Sn3As2Se3Te3 (C2/m)

Sn3As2Se3Te3 was modelled from Sn3Sb2Se3Te3 (C2/m; itself made from Ge3Sb2Te6 by substitution) by replacing Sb by As.

How was it computed?
r2SCAN: meta-GGA DFT (VASP), gave the structure
PBEsol: plane-wave DFT (VASP), relaxed for itself
MACE-MPA-0: machine-learned potential, relaxed for itself

Computing times, on virtual CPUs of a shared Intel Xeon server
Method | k-points | One run
r2SCAN (VASP) | 6×6×4 | 3.9 min on 6 CPUs
PBEsol (VASP) | 6×6×4 | 3.4 min on 2 CPUs
HSE06 (VASP) | 3×3×2 | 6.6 min on 12 CPUs
MACE-MPA-0 | n/a | under 1 s on 1 CPU
One run is the wall time to compute the 11-atom cell from scratch, at fixed geometry with those k-points, plus any analysis of its bands, orbitals and charges, which differs between methods.

A machine-learned potential finds that this structure, once disturbed, distorts and gains at least 52 meV per atom. The density of states is a broadened average over interpolated bands, and can be 20% or more from the value at the Fermi level itself.

Where are the atoms?
The crystal is monoclinic (C2/m). Its primitive cell in JSON:
{"lattice_angstrom": [[6.6271, -2.9971, -0.0592], [6.6271, 2.9971, -0.0592], [-2.6557, 0.0, 7.7607]], "species": ["Se", "Se", "Se", "Sn", "Sn", "Sn", "As", "As", "Te", "Te", "Te"], "fractional": [[0.5, 0.5, 0.5], [0.1813, 0.1813, 0.8479], [0.8187, 0.8187, 0.1521], [0.6714, 0.6714, 0.3438], [0.0, 0.0, 0.5], [0.3286, 0.3286, 0.6562], [0.3274, 0.3274, 0.1403], [0.6726, 0.6726, 0.8597], [0.1585, 0.1585, 0.299], [0.5, 0.5, 0.0], [0.8415, 0.8415, 0.701]]}

What is known of its stability?
At 0 K, MACE-MPA-0 finds it unstable, with imaginary vibration at the zone centre (down to 111i cm⁻¹).

What does the calculation predict?
Method | Formation energy (eV/atom) | Volume per atom (Å³) | Density of states within 0.4 eV of E_F (states/eV per atom)
r2SCAN | −0.085 | 27.94 | 0.34
PBEsol | −0.127 | 26.63 | 0.38
MACE-MPA-0 | −0.142 | 28.19 | n/a

It has no band gap in r2SCAN.